Relaxed structures: FeNi3ZnAl3

In FeNi3ZnAl3, every Zn atom was replaced by Cu, Ga or Ag. Each began in the structure of FeNi3ZnAl3, and the atoms and the lattice relaxed within its symmetry.

FeNi3ZnAl3 (P4mm), relaxed in LDA (GPAW):
{"group": "P4mm", "cell": {"a": 2.854, "c": 11.031}, "sites": [["Al", "1b", 0.5, 0.5, 0.1237], ["Al", "1b", 0.5, 0.5, 0.6225], ["Al", "1b", 0.5, 0.5, 0.8787], ["Fe", "1a", 0, 0, 0.0002], ["Ni", "1a", 0, 0, 0.2509], ["Ni", "1a", 0, 0, 0.5011], ["Ni", "1a", 0, 0, 0.7477], ["Zn", "1b", 0.5, 0.5, 0.3751]]}

FeNi3ZnAl3 (P4mm), relaxed in WC (SIESTA):
{"group": "P4mm", "cell": {"a": 2.878, "c": 11.298}, "sites": [["Al", "1b", 0.5, 0.5, 0.1228], ["Al", "1b", 0.5, 0.5, 0.6235], ["Al", "1b", 0.5, 0.5, 0.8788], ["Fe", "1a", 0, 0, 0.9999], ["Ni", "1a", 0, 0, 0.2488], ["Ni", "1a", 0, 0, 0.5024], ["Ni", "1a", 0, 0, 0.7489], ["Zn", "1b", 0.5, 0.5, 0.3749]]}

FeNi3CuAl3 (P4mm), relaxed in LDA (GPAW):
{"group": "P4mm", "cell": {"a": 2.854, "c": 10.87}, "sites": [["Al", "1b", 0.5, 0.5, 0.1282], ["Al", "1b", 0.5, 0.5, 0.6176], ["Al", "1b", 0.5, 0.5, 0.8787], ["Cu", "1b", 0.5, 0.5, 0.3754], ["Fe", "1a", 0, 0, 0.0012], ["Ni", "1a", 0, 0, 0.2539], ["Ni", "1a", 0, 0, 0.4986], ["Ni", "1a", 0, 0, 0.7463]]}

FeNi3CuAl3 (P4mm), relaxed in WC (SIESTA):
{"group": "P4mm", "cell": {"a": 2.885, "c": 11.067}, "sites": [["Al", "1b", 0.5, 0.5, 0.1275], ["Al", "1b", 0.5, 0.5, 0.6185], ["Al", "1b", 0.5, 0.5, 0.8786], ["Cu", "1b", 0.5, 0.5, 0.3753], ["Fe", "1a", 0, 0, 0.001], ["Ni", "1a", 0, 0, 0.2534], ["Ni", "1a", 0, 0, 0.4992], ["Ni", "1a", 0, 0, 0.7467]]}

FeNi3GaAl3 (P4mm), relaxed in LDA (GPAW):
{"group": "P4mm", "cell": {"a": 2.835, "c": 11.31}, "sites": [["Al", "1b", 0.5, 0.5, 0.1199], ["Al", "1b", 0.5, 0.5, 0.626], ["Al", "1b", 0.5, 0.5, 0.8793], ["Fe", "1a", 0, 0, 0.9996], ["Ga", "1b", 0.5, 0.5, 0.3747], ["Ni", "1a", 0, 0, 0.2486], ["Ni", "1a", 0, 0, 0.5009], ["Ni", "1a", 0, 0, 0.751]]}

FeNi3GaAl3 (P4mm), relaxed in WC (SIESTA):
{"group": "P4mm", "cell": {"a": 2.874, "c": 11.45}, "sites": [["Al", "1b", 0.5, 0.5, 0.1199], ["Al", "1b", 0.5, 0.5, 0.626], ["Al", "1b", 0.5, 0.5, 0.8793], ["Fe", "1a", 0, 0, 0.9997], ["Ga", "1b", 0.5, 0.5, 0.3747], ["Ni", "1a", 0, 0, 0.2486], ["Ni", "1a", 0, 0, 0.5008], ["Ni", "1a", 0, 0, 0.751]]}

FeNi3AgAl3 (P4mm), relaxed in LDA (GPAW):
{"group": "P4mm", "cell": {"a": 2.825, "c": 11.741}, "sites": [["Ag", "1b", 0.5, 0.5, 0.3754], ["Al", "1b", 0.5, 0.5, 0.1133], ["Al", "1b", 0.5, 0.5, 0.6327], ["Al", "1b", 0.5, 0.5, 0.8786], ["Fe", "1a", 0, 0, 0.9936], ["Ni", "1a", 0, 0, 0.2293], ["Ni", "1a", 0, 0, 0.5218], ["Ni", "1a", 0, 0, 0.7553]]}

FeNi3AgAl3 (P4mm), relaxed in WC (SIESTA):
{"group": "P4mm", "cell": {"a": 2.867, "c": 11.907}, "sites": [["Ag", "1b", 0.5, 0.5, 0.3754], ["Al", "1b", 0.5, 0.5, 0.1126], ["Al", "1b", 0.5, 0.5, 0.6335], ["Al", "1b", 0.5, 0.5, 0.8784], ["Fe", "1a", 0, 0, 0.9932], ["Ni", "1a", 0, 0, 0.2282], ["Ni", "1a", 0, 0, 0.523], ["Ni", "1a", 0, 0, 0.7556]]}
